Cu3Bi3Sn2 (P4mm)

This crystal was derived from Cu3In3Sn2 (Cmm2; itself made from In by substitution) by replacing In by Bi.

How was it computed?
We optimised the atoms and lattice with plane-wave r2SCAN in our DFT code, keeping the symmetry. For comparison we relaxed it with PBE (our DFT code) and the machine-learned potential PET-OMAD-S.

Computing times, on virtual CPUs of a shared Intel Xeon (Granite Rapids) server
Method | k-points | One run
r2SCAN (our DFT code) | 11×11×2 | 4.1 min on 2 CPUs
r2SCAN (VASP) | 11×11×2 | not given
PBE (our DFT code) | 11×11×2 | 2.7 min on 1 CPU
r2SCAN+rVV10 (VASP) | 11×11×2 | not given
PET-OMAD-S | n/a | under 1 s on 1 CPU
One run is the wall time to compute the 8-atom cell from scratch, at fixed geometry with those k-points, plus any analysis of its bands, orbitals and charges, which differs between methods.

A machine-learned potential finds that this structure, once disturbed, distorts and gains at least 96 meV per atom. The density of states is a broadened average over interpolated bands, and can be 20% or more from the value at the Fermi level itself.

Where are the atoms?
The crystal is tetragonal (P4mm). Its primitive cell in JSON:
{"lattice_angstrom": [[2.401, -2.401, 0.0], [2.401, 2.401, 0.0], [0.0, 0.0, 15.7602]], "species": ["Cu", "Cu", "Cu", "Bi", "Bi", "Bi", "Sn", "Sn"], "fractional": [[0.5, 0.5, 0.1494], [0.5, 0.5, 0.3272], [0.5, 0.5, 0.8936], [0.0, 0.0, 0.0209], [0.0, 0.0, 0.4417], [0.5, 0.5, 0.6317], [0.0, 0.0, 0.2354], [0.0, 0.0, 0.8003]]}

What does the calculation predict?
Property | Method and value
Formation energy (eV/atom) | r2SCAN gives 0.315, PBE gives 0.205, PET-OMAD-S gives 0.180
Volume per atom (Å³) | r2SCAN gives 22.71, PBE gives 23.14, PET-OMAD-S gives 21.75
Density of states at E_F (states/eV per atom) | r2SCAN gives 0.46, PBE gives 0.48

It has no band gap in r2SCAN.

What is known of its stability?
At 0 K, PET-OMAD-S finds it unstable, with imaginary vibration at the zone centre (down to 27i cm⁻¹). In r2SCAN it is unstable against its elements.